Relaxed structures: K3TiNb2O9

One point defect at a time was put into K3TiNb2O9: O vacancy (next to 1 Nb and 1 Ti); K vacancy (site 1 of 2); K vacancy (site 2 of 2). The perfect cell has 30 atoms. Its lattice was held, and the atoms relaxed.

K3TiNb2O9 (P-3m1), relaxed in r2SCAN:
{"group": "P-3m1", "cell": {"a": 5.62, "c": 6.885}, "sites": [["K", "1a", 0, 0, 0], ["K", "2d", "1/3", "2/3", 0.6671], ["Nb", "2d", "1/3", "2/3", 0.1746], ["O", "3e", 0, 0.5, 0], ["O", "6i", 0.1658, 0.3316, 0.3348], ["Ti", "1b", 0, 0, 0.5]]}

K3TiNb2O9 (P-3m1), relaxed in PBEsol:
{"group": "P-3m1", "cell": {"a": 5.605, "c": 6.866}, "sites": [["K", "1a", 0, 0, 0], ["K", "2d", "1/3", "2/3", 0.333], ["Nb", "2d", "1/3", "2/3", 0.8256], ["O", "3e", 0, 0.5, 0], ["O", "6i", 0.1657, 0.3313, 0.6651], ["Ti", "1b", 0, 0, 0.5]]}

A neutral O vacancy (next to 1 Nb and 1 Ti) in K3TiNb2O9 (P-3m1), 30-atom cell, relaxed in r2SCAN:
29
Lattice="5.6202 0 0 -2.8101 4.8673 0 0 0 13.7693" pbc="T T T"
O 1.371 2.453 0.051
Nb 2.646 1.717 1.201
O 4.201 0.819 2.234
K -0.065 3.282 2.271
O 1.43 0.768 2.362
O 2.86 3.245 2.362
Ti 5.372 0.143 3.315
O 0.005 1.617 4.516
O 1.412 4.055 4.516
K 2.822 1.615 4.598
Nb 0.196 3.132 5.879
O -1.381 2.465 6.722
O -0.015 4.83 6.722
O 1.479 2.391 6.897
K -2.738 4.826 6.956
Nb 2.891 1.576 8.224
O 4.341 0.739 9.101
O 1.511 0.771 9.162
K 0.041 3.221 9.249
O 2.898 3.174 9.162
Ti 5.556 0.037 10.466
O -1.406 4.057 11.45
O 0.003 1.598 11.456
K 2.757 1.653 11.515
O 1.428 4.065 11.456
Nb -0.133 3.322 12.622
O 2.78 0.011 13.754
K 5.541 0.045 13.757
O 4.19 2.454 13.754

A neutral O vacancy (next to 1 Nb and 1 Ti) in K3TiNb2O9 (P-3m1), 30-atom cell, relaxed in PBEsol:
29
Lattice="5.6048 0 0 -2.8024 4.8539 0 0 0 13.7313" pbc="T T T"
O 1.362 2.45 0.049
Nb 2.646 1.708 1.191
O 4.19 0.817 2.228
K -0.064 3.273 2.26
O 1.426 0.763 2.362
O 2.855 3.237 2.362
Ti 5.364 0.139 3.303
O 0.002 1.616 4.508
O 1.404 4.044 4.508
K 2.816 1.61 4.584
Nb 0.193 3.125 5.858
O -1.388 2.459 6.708
O -0.021 4.826 6.708
O 1.472 2.386 6.884
K -2.729 4.812 6.943
Nb 2.885 1.57 8.191
O 4.332 0.735 9.072
O 1.502 0.766 9.141
O 2.89 3.17 9.141
K 0.04 3.213 9.224
Ti 5.548 0.033 10.426
O 0.004 1.596 11.427
O -1.404 4.046 11.415
O 1.422 4.052 11.427
K 2.751 1.647 11.48
Nb -0.123 3.307 12.58
O 2.772 0.016 13.72
K 5.528 0.044 13.714
O 4.175 2.445 13.72

A neutral K vacancy (site 1 of 2) in K3TiNb2O9 (P-3m1), 30-atom cell, relaxed in r2SCAN:
{"group": "P-3m1", "cell": {"a": 5.62, "c": 13.769}, "sites": [["K", "1b", 0, 0, 0.5], ["K", "2d", "1/3", "2/3", 0.1644], ["K", "2d", "1/3", "2/3", 0.667], ["Nb", "2d", "1/3", "2/3", 0.4105], ["Nb", "2d", "1/3", "2/3", 0.9176], ["O", "3e", 0, 0.5, 0], ["O", "3f", 0, 0.5, 0.5], ["O", "6i", 0.1661, 0.3322, 0.3322], ["O", "6i", 0.1672, 0.3343, 0.8318], ["Ti", "2c", 0, 0, 0.2414]]}

A neutral K vacancy (site 1 of 2) in K3TiNb2O9 (P-3m1), 30-atom cell, relaxed in PBEsol:
{"group": "P-3m1", "cell": {"a": 5.605, "c": 13.731}, "sites": [["K", "1b", 0, 0, 0.5], ["K", "2d", "1/3", "2/3", 0.1644], ["K", "2d", "1/3", "2/3", 0.6669], ["Nb", "2d", "1/3", "2/3", 0.4109], ["Nb", "2d", "1/3", "2/3", 0.917], ["O", "3e", 0, 0.5, 0], ["O", "3f", 0, 0.5, 0.5], ["O", "6i", 0.1658, 0.3316, 0.3322], ["O", "6i", 0.1671, 0.3343, 0.8317], ["Ti", "2c", 0, 0, 0.2424]]}

A neutral K vacancy (site 2 of 2) in K3TiNb2O9 (P-3m1), 30-atom cell, relaxed in r2SCAN:
29
Lattice="5.6202 0 0 -2.8101 4.8673 0 0 0 13.7693" pbc="T T T"
K 0 0 0.052
Nb 2.81 1.622 1.31
O 1.397 0.807 2.299
O 4.223 0.807 2.299
O 2.81 3.254 2.299
Ti 0 0 3.415
O 0 1.596 4.577
K 2.81 1.622 4.582
O -1.428 4.069 4.577
O 1.428 4.069 4.577
Nb 0 3.245 5.599
K 0 0 6.892
O -1.402 2.436 6.86
O 1.402 2.436 6.86
O 0 4.863 6.86
Nb 2.81 1.622 8.086
O 1.403 0.81 9.167
O 4.218 0.81 9.167
K 0 3.245 9.192
O 2.81 3.248 9.167
Ti 0 0 10.416
O 0 1.607 11.448
O -1.418 4.064 11.448
O 1.418 4.064 11.448
K 2.81 1.622 11.484
Nb 0 3.245 12.73
O 2.81 0.015 13.735
O 1.418 2.426 13.735
O 4.202 2.426 13.735

A neutral K vacancy (site 2 of 2) in K3TiNb2O9 (P-3m1), 30-atom cell, relaxed in PBEsol:
29
Lattice="5.6048 0 0 -2.8024 4.8539 0 0 0 13.7313" pbc="T T T"
K 0 0 0.044
Nb 2.802 1.618 1.282
O 1.391 0.803 2.295
O 4.214 0.803 2.295
O 2.802 3.248 2.295
Ti 0 0 3.39
O 0 1.591 4.572
K 2.802 1.618 4.563
O -1.424 4.058 4.572
O 1.424 4.058 4.572
Nb 0 3.236 5.58
K 0 0 6.87
O -1.399 2.428 6.853
O 1.399 2.428 6.853
O 0 4.852 6.853
Nb 2.802 1.618 8.047
O 1.395 0.805 9.154
O 4.21 0.805 9.154
K 0 3.236 9.163
O 2.802 3.243 9.154
Ti 0 0 10.362
O 0 1.607 11.424
K 2.802 1.618 11.447
O -1.411 4.05 11.424
O 1.411 4.05 11.424
Nb 0 3.236 12.664
O 2.802 0.018 13.703
O 1.417 2.418 13.703
O 4.188 2.418 13.703
